Monoclinic La8AuZn2 from first principles

The starting structure is a calculated one from the Alexandria database (agm003531215).

r2SCAN: meta-GGA DFT (our DFT code), gave the structure
HSE06: hybrid DFT (our DFT code), at the r2SCAN geometry
PBEsol: plane-wave DFT (our DFT code), relaxed for itself
PET-OMAD-S: machine-learned potential, relaxed for itself

Computing times, on virtual CPUs of a shared AMD EPYC server
Method | k-points | One run
r2SCAN (our DFT code) | 7×7×5 | 2.1 min on 2 CPUs
r2SCAN (VASP) | 7×7×5 | not given
PBEsol (our DFT code) | 7×7×5 | 2.2 min on 2 CPUs
mBEEF (VASP) | 7×7×5 | not given
r2SCAN+D3(BJ) (our DFT code) | 7×7×5 | 71 s on 2 CPUs
HSE06 (our DFT code) | 7×7×5 | 2.2 min on 16 CPUs
PET-OMAD-S | n/a | under 1 s on 1 CPU
One run is the wall time to compute the 11-atom cell from scratch, at fixed geometry with those k-points, plus any analysis of its bands, orbitals and charges, which differs between methods.

HSE06 tends to make a metal's bands too wide and its moments too large, so a GGA is often nearer to measurement. The density of states is a broadened average over interpolated bands, and can be 20% or more from the value at the Fermi level itself.

The crystal is monoclinic (C2/m). Its primitive cell in extended XYZ format, in Å:
11
Lattice="9.4208 -2.6744 0.1414 9.4208 2.6744 0.1414 -1.4004 0 6.8147" pbc="T T T"
Zn 5.39 0 1.828
Zn 12.051 0 5.269
La 1.058 0 3.06
La 16.383 0 4.038
La 1.728 0 6.537
La 15.713 0 0.56
La 4.689 0 4.767
La 12.752 0 2.33
La 8.557 0 1.688
La 8.884 0 5.41
Au 0 0 0

Property | r2SCAN | HSE06 | PBEsol | PET-OMAD-S
Formation energy (eV/atom) | −0.278 | n/a | −0.220 | −0.344
Volume per atom (Å³) | 31.31 | n/a | 29.32 | 28.95
Bulk modulus (GPa) | n/a | n/a | 40 | 39
Density of states within 0.4 eV of E_F (states/eV per atom) | 1.05 | 0.85 | 1.14 | n/a
Shear modulus (GPa) | n/a | n/a | 12 | 6
Debye temperature from elasticity (K) | n/a | n/a | 139 | 102
Highest phonon at Γ (cm⁻¹) | n/a | n/a | 140 | 144

It has no band gap in r2SCAN, and the states at the Fermi level are mainly La d. It has none in HSE06 either.

At 0 K, PBEsol finds no imaginary vibration at the zone centre, though PET-OMAD-S finds it unstable, with imaginary vibration at the zone centre (down to 28i cm⁻¹).